Cs2Fe4SbP3 (Amm2)

This crystal was built from CsFe2As2 (I4/mmm) by replacing As by P, then replacing 25% of the P by Sb in an ordered pattern.

How was it computed?
PBEsol: plane-wave DFT (our DFT code), gave the structure
HSE06: hybrid DFT (our DFT code), at the PBEsol geometry

Computing times, on virtual CPUs of a shared AMD EPYC server
Method | k-points | One run
PBEsol (our DFT code) | 6×6×6 | 76 s on 1 CPU
TM (VASP) | 6×6×6 | not given
r2SCAN (VASP) | 6×6×6 | not given
HISS (our DFT code) | 6×6×6 | 3.3 min on 8 CPUs
HSE06 (our DFT code) | 6×6×6 | 93 s on 8 CPUs
PBEsol+DMFT (w2dynamics) | 8×6×8 | not given
One run is the wall time to compute the 10-atom cell from scratch, at fixed geometry with those k-points, plus any analysis of its bands, orbitals and charges, which differs between methods. DMFT's k-points and times are for primitive cells, which can have fewer atoms, and one run covers its bands and all the iterations of its loop.

The properties listed below are for a state with no moment on Fe. The formation energy's elemental references include orthorhombic P. HSE06 tends to make a metal's bands too wide and its moments too large, so a GGA is often nearer to measurement. The density of states is a broadened average over interpolated bands, and can be 20% or more from the value at the Fermi level itself.

Where are the atoms?
The crystal is orthorhombic (Amm2). Its primitive cell in JSON:
{"lattice_angstrom": [[-3.8333, 3.8333, 0.0], [-3.824, -3.824, 0.0], [1.912, 1.912, 7.261]], "species": ["Fe", "Fe", "Fe", "Fe", "Sb", "P", "P", "P", "Cs", "Cs"], "fractional": [[0.7432, 0.4986, 0.4851], [0.2568, 0.9864, 0.4851], [0.7432, 0.9864, 0.4851], [0.2568, 0.4986, 0.4851], [0.0, 0.3457, 0.6915], [0.5, 0.8164, 0.6328], [0.5, 0.1726, 0.3453], [0.0, 0.6742, 0.3485], [0.0, 0.0121, 0.0242], [0.5, 0.5087, 0.0175]]}

What does the calculation predict?
Formation energy (eV/atom): PBEsol gives −0.414
Volume per atom (Å³): PBEsol gives 21.29
Density of states within 0.4 eV of E_F (states/eV per atom): PBEsol gives 0.99, HSE06 gives 0.52

It has no band gap in PBEsol, and the states at the Fermi level are mainly Fe d. It has none in HISS or HSE06 either. r2SCAN in the program VASP disagrees on the formation energy, giving −0.234 eV/atom. Dynamical mean-field theory (PBEsol+DMFT in w2dynamics; U = 6.6 eV and J = 0.82 eV on Fe d; a static U of 2 eV on P p and 2 eV on Sb p) describes the paramagnet at 600 K. Such results depend on U and J, and some true Mott insulators stay metals. The paramagnet is a Fermi liquid. It has a mass enhancement of 1.6 and no large unscreened d moment.

What is known of its stability?
At 0 K, the machine-learned potential PET-OMat-S finds no imaginary vibration in a supercell of 80 atoms.